Computed properties of Pt3IrGe4 (C2/m)

Pt3IrGe4 was modelled from Co3NiGe4 (C2/m; itself made from CoGe by substitution) by replacing Ni by Ir, then replacing Co by Pt.

Our DFT code relaxed the cell in r2SCAN, with our DFT code's soft PAW datasets, plane waves to 500 eV, Gaussian smearing of 0.1 eV. A copy was also relaxed with the hybrid HSE06 (our DFT code), PBEsol (our DFT code) and the machine-learned potential MACE-MPA-0.

Computing times, on virtual CPUs of a shared AMD EPYC server
Method | k-points | One run
r2SCAN (our DFT code) | 11×11×8 | 1.9 min on 2 CPUs
r2SCAN (VASP) | 11×11×8 | not given
PBEsol (our DFT code) | 11×11×8 | 2.3 min on 1 CPU
MVS (VASP) | 11×11×8 | not given
r2SCAN (our DFT code, second run) | 11×11×8 | 86 s on 2 CPUs
HSE06 (our DFT code) | 9×9×7 | 56 s on 12 CPUs
HSE12s (our DFT code) | 9×9×7 | 64 s on 12 CPUs
MACE-MPA-0 | n/a | under 1 s on 1 CPU
One run is the wall time to compute the 8-atom cell from scratch, at fixed geometry with those k-points, plus any analysis of its bands, orbitals and charges, which differs between methods.

A machine-learned potential finds that this structure, once disturbed, distorts and gains at least 22 meV per atom. HSE06 tends to make a metal's bands too wide and its moments too large, so a GGA is often nearer to measurement. The density of states is a broadened average over interpolated bands, and can be 20% or more from the value at the Fermi level itself.

data_Pt3IrGe4
_symmetry_space_group_name_H-M 'C2/m'
_symmetry_Int_Tables_number 12
_cell_length_a 13.3
_cell_length_b 3.712
_cell_length_c 5.676
_cell_angle_alpha 90
_cell_angle_beta 108.4
_cell_angle_gamma 90
loop_
_atom_site_label
_atom_site_fract_x
_atom_site_fract_y
_atom_site_fract_z
Pt1 0 0 0.5
Pt2 0.2515 0 0.3118
Ir1 0 0 0
Ge1 0.8319 0 0.1434
Ge2 0.5889 0 0.3025

At 0 K, PBEsol finds no imaginary vibration at the zone centre, though MACE-MPA-0 finds a vibration that is very soft or unstable.

Property | r2SCAN | HSE06 | PBEsol | MACE-MPA-0
Formation energy (eV/atom) | −0.347 | −0.461 | −0.367 | −0.349
Volume per atom (Å³) | 16.62 | 16.44 | 16.38 | 17.00
Bulk modulus (GPa) | n/a | n/a | 174 | 139
Density of states at E_F (states/eV per atom) | 0.31 | 0.26 | 0.33 | n/a
Shear modulus (GPa) | n/a | n/a | 51 | 28
Debye temperature from elasticity (K) | n/a | n/a | 257 | 194

It has no band gap in r2SCAN. It has none in HSE06 or HSE12s either.